Tetragonal ZrAsP from first principles

This crystal was derived from HfAsP (P4/nmm) by replacing Hf by Zr.

Our DFT code relaxed the cell in PBEsol, with our DFT code's soft PAW datasets, plane waves to 420 eV, Gaussian smearing of 0.1 eV. A copy was also relaxed with the machine-learned potential PET-OMat-S.

Computing times, on virtual CPUs of a shared AMD EPYC server
Method | k-points | One run
PBEsol (our DFT code) | 11×11×5 | 36 s on 1 CPU
r2SCAN (our DFT code) | 11×11×5 | 43 s on 1 CPU
OFR2 (VASP) | 11×11×5 | not given
HSE06 (our DFT code) | 9×9×4 | 52 s on 4 CPUs
HSE03 (our DFT code) | 9×9×4 | 47 s on 4 CPUs
PET-OMat-S | n/a | under 1 s on 1 CPU
One run is the wall time to compute the 6-atom cell from scratch, at fixed geometry with those k-points, plus any analysis of its bands, orbitals and charges, which differs between methods.

The formation energy's elemental references include orthorhombic P. The plasma energy is the unscreened one, from the bands' slopes on the Fermi surface, which was sampled on a fine grid of its own, and not on the k-mesh. It is not the plasmon's energy, which is shifted by transitions between bands. Among metals that have been measured, Drude fits to optical data mostly come within 10% of such values for simple and noble metals. They are up to about 40% lower for transition metals and their compounds, and lower still for strongly correlated ones. The mean over directions is a root mean square, and can be far from the value in any one direction: here the values in the basal plane and along c differ by a factor of up to 2.3. The resistivity is only the part that phonons cause in a perfect, ordered crystal, by the Boltzmann equation with harmonic phonons and no thermal expansion. In tests, half of 74 compounds measured 1.1 to 2 times r2SCAN's value, or 1.2 to 2.1 times PBEsol's, in part from their defects. A quarter measured more, carbides often several times as much, and a few about a third less than was computed. The mean over directions is the inverse of the mean conductivity, and is near a polycrystal's value.

The crystal is tetragonal (P4/nmm). Its primitive cell in POSCAR format:
ZrAsP
1.0
3.5979 0 0
0 3.5979 0
0 0 8.0124
P As Zr
2 2 2
Direct
0 0 0
0.5 0.5 0
0.5 0 0.6149
0 0.5 0.3851
0.5 0 0.2546
0 0.5 0.7454

Formation energy (eV/atom): PBEsol gives −1.000, PET-OMat-S gives −0.918
Volume per atom (Å³): PBEsol gives 17.29, PET-OMat-S gives 17.92
Resistivity from phonons at 300 K (mean over directions), in μΩ cm: PBEsol gives 42.4
Drude plasma energy (mean over directions), in eV: PBEsol gives 4.80

It has no band gap in PBEsol, and the states at the Fermi level are mainly Zr d and As p. It has none in HSE06 or HSE03 either.

At 0 K, PBEsol finds no imaginary vibration in a supercell of 192 atoms, though r2SCAN in our DFT code finds an imaginary vibration in a supercell of 192 atoms, which may only come from too few k-points.